Crystal record: Sn2GeSiO8 (R3m)

The starting structure is that of SiO2 (Fd-3m), with 1/2 of the Si replaced by Sn and 1/4 of the Si replaced by Ge in one ordered arrangement.

How was it computed?
Structure relaxed by PBE in the program VASP. Also run on that structure: the hybrid HSE06@PBE (GPAW). Relaxed separately: the machine-learned potential MACE-MPA-0+D3(BJ).

Computing times, on virtual CPUs of a shared server
Method | k-points | One run
PBE (VASP) | 5×5×5 | not given
HSE06@PBE (GPAW) | 3×3×3 | 17 min on 6 CPUs
MACE-MPA-0+D3(BJ) | n/a | under 1 s on 1 CPU
One run is the wall time to compute the 12-atom cell from scratch, at fixed geometry with those k-points, plus any analysis of its bands, orbitals and charges, which differs between methods.

A machine-learned potential finds that this structure, once disturbed, distorts and gains at least 107 meV per atom.

What does the calculation predict?
Property | Method and value
Band gap (eV) | PBE gives 2.22, HSE06@PBE gives 4.12
Formation energy (eV/atom) | PBE gives −1.663, MACE-MPA-0+D3(BJ) gives −1.794
Volume per atom (Å³) | PBE gives 23.95, MACE-MPA-0+D3(BJ) gives 24.00
Harmonic-mean electron mass (m_e) | PBE gives 0.365
Harmonic-mean hole mass (m_e) | PBE gives 2.91

In PBE the gap is direct; the valence edge is mainly O p; the conduction edge is mainly Sn s and O s.

What is known of its stability?
At 0 K, MACE-MPA-0+D3(BJ) finds it unstable, with imaginary vibration at the zone centre (down to 173i cm⁻¹).

Where are the atoms?
The crystal is trigonal (R3m). Its primitive cell in fractional coordinates:
a, b, c = 5.872, 5.872, 10.203 Å; α, β, γ = 106.72°, 90°, 120°
O 0.3194 0.6388 0.9582
O 0.577 0.631 0.685
O 0.054 0.108 0.685
O 0.054 0.631 0.685
O 0.814 0.628 0.442
O 0.0901 0.6358 0.1816
O 0.5457 0.0915 0.1816
O 0.5457 0.6358 0.1816
Si 0.3757 0.7514 0.127
Ge 0.8741 0.7481 0.6222
Sn 0.2529 0.5058 0.7586
Sn 0.7474 0.4948 0.2422